Magnetic moments of Sc2Ni5B4 (Pbam)

The starting structure is that of Sc2Os5B4 (Pbam), with Os replaced by Ni.

VASP relaxed the atoms and the lattice in PBE, with PBE PAW potentials (B, Sc_sv, Ni_pv), a 520 eV cutoff, Gaussian smearing of 0.1 eV and 3×3×9 k-points along the computed cell's own vectors. The spins are collinear and spin–orbit coupling is left out, so no moment has an orbital part. An atom's moment is the part within a sphere round it, so the atoms' moments needn't add up to the cell's.

Computing times, on virtual CPUs of a shared Intel Xeon server
Method | k-points | Work | Runs | Total CPU time
PBE (VASP) | 3×3×9 | 1 cell of 22 atoms, relaxed | 5 | 2.7 h
A total includes any relaxation, mostly from another method's geometry, and further runs for band edges, spin states, other properties or references, whose cells and meshes can differ.

The PBE formation energy is against the pure elements, each relaxed by the same method, and has no fitted corrections. In a test on known compounds, such values lay typically 0.05 eV per atom from measured enthalpies, and over 0.18 in one case of ten. It doesn't show whether the crystal is stable against other compounds.

The crystal is orthorhombic (Pbam). Its 22-atom cell in POSCAR format:
Sc2Ni5B4
1.0
8.4425 0 0
0 9.2574 0
0 0 2.9
B Sc Ni
8 4 10
Direct
0.6424 0.0978 0.5
0.3576 0.9022 0.5
0.5296 0.4128 0.5
0.4704 0.5872 0.5
0.1424 0.4022 0.5
0.8576 0.5978 0.5
0.0296 0.0872 0.5
0.9704 0.9128 0.5
0.83 0.3159 0.5
0.17 0.6841 0.5
0.33 0.1841 0.5
0.67 0.8159 0.5
0.8212 0.0501 0
0.1788 0.9499 0
0.3212 0.4499 0
0.6788 0.5501 0
0.5828 0.2575 0
0.4172 0.7425 0
0.0828 0.2425 0
0.9172 0.7575 0
0.5 0 0
0 0.5 0

Spin moments in μB, in the same order of atoms:
PBE: 0.00 0.00 0.00 0.00 0.00 0.00 0.00 0.00 0.00 0.00 0.00 0.00 0.00 0.00 0.00 0.00 0.00 0.00 0.00 0.00 0.00 0.00

Net spin moment of the 22-atom cell: PBE gives 0.00 μB
Formation energy: PBE gives −0.356 eV/atom
Volume: PBE gives 10.30 Å³ per atom

In PBE the state given has no atom with a moment of 0.1 μB or more, and no gap or one of under 0.1 eV. Its spins started with sizes of 1.5 μB on Ni. The crystal was first relaxed from a start with parallel spins, and two other patterns of signs were then tried at that geometry. Both ended with much the same moments as the first. An order that wasn't tried may lie lower. The relaxation kept the symmetry of the atoms and their starting spins. Any distortions of under 0.02 Å were then averaged out.